Relaxed structures: TaVSe5

Hydrostatic pressure was applied to TaVSe5. The atoms and the lattice relaxed at each pressure.

TaVSe5 (I4mm), at 6 GPa, spin-polarized, relaxed in PBE (GPAW):
{"group": "I4mm", "cell": {"a": 6.787, "c": 7.661}, "sites": [["Se", "2a", 0, 0, 0.9972], ["Se", "8c", 0.2465, 0.2465, 0.2574], ["Ta", "2a", 0, 0, 0.6881], ["V", "2a", 0, 0, 0.285]]}
